Relaxed structures: CdHg2Zn3Se6

In CdHg2Zn3Se6, every Se atom was replaced by S or Te. Each began in the structure of CdHg2Zn3Se6, and the atoms and the lattice relaxed within its symmetry.

CdHg2Zn3S6 (Pmm2), relaxed in PBEsol:
{"group": "Pmm2", "cell": {"a": 3.936, "b": 3.939, "c": 17.024}, "sites": [["Cd", "1d", 0.5, 0.5, 0.506], ["Hg", "1a", 0, 0, 0.3224], ["Hg", "1d", 0.5, 0.5, 0.8387], ["S", "1b", 0, 0.5, 0.2293], ["S", "1b", 0, 0.5, 0.5973], ["S", "1b", 0, 0.5, 0.932], ["S", "1c", 0.5, 0, 0.0806], ["S", "1c", 0.5, 0, 0.4154], ["S", "1c", 0.5, 0, 0.7456], ["Zn", "1a", 0, 0, 0.0057], ["Zn", "1a", 0, 0, 0.6716], ["Zn", "1d", 0.5, 0.5, 0.1554]]}

CdHg2Zn3S6 (Pmm2), held on the lattice of CdHg2Zn3Se6, relaxed in r2SCAN:
{"group": "Pmm2", "cell": {"a": 4.155, "b": 4.158, "c": 17.946}, "sites": [["Cd", "1d", 0.5, 0.5, 0.5058], ["Hg", "1a", 0, 0, 0.3226], ["Hg", "1d", 0.5, 0.5, 0.8386], ["S", "1b", 0, 0.5, 0.2296], ["S", "1b", 0, 0.5, 0.5968], ["S", "1b", 0, 0.5, 0.9319], ["S", "1c", 0.5, 0, 0.0807], ["S", "1c", 0.5, 0, 0.4157], ["S", "1c", 0.5, 0, 0.7455], ["Zn", "1a", 0, 0, 0.0058], ["Zn", "1a", 0, 0, 0.6714], ["Zn", "1d", 0.5, 0.5, 0.1556]]}

CdHg2Zn3S6 (Pmm2), held on the lattice of CdHg2Zn3Se6, relaxed in PBEsol:
{"group": "Pmm2", "cell": {"a": 4.132, "b": 4.135, "c": 17.778}, "sites": [["Cd", "1d", 0.5, 0.5, 0.5056], ["Hg", "1a", 0, 0, 0.3231], ["Hg", "1d", 0.5, 0.5, 0.8384], ["S", "1b", 0, 0.5, 0.2305], ["S", "1b", 0, 0.5, 0.5964], ["S", "1b", 0, 0.5, 0.9312], ["S", "1c", 0.5, 0, 0.0808], ["S", "1c", 0.5, 0, 0.4156], ["S", "1c", 0.5, 0, 0.7458], ["Zn", "1a", 0, 0, 0.0055], ["Zn", "1a", 0, 0, 0.6713], ["Zn", "1d", 0.5, 0.5, 0.1561]]}
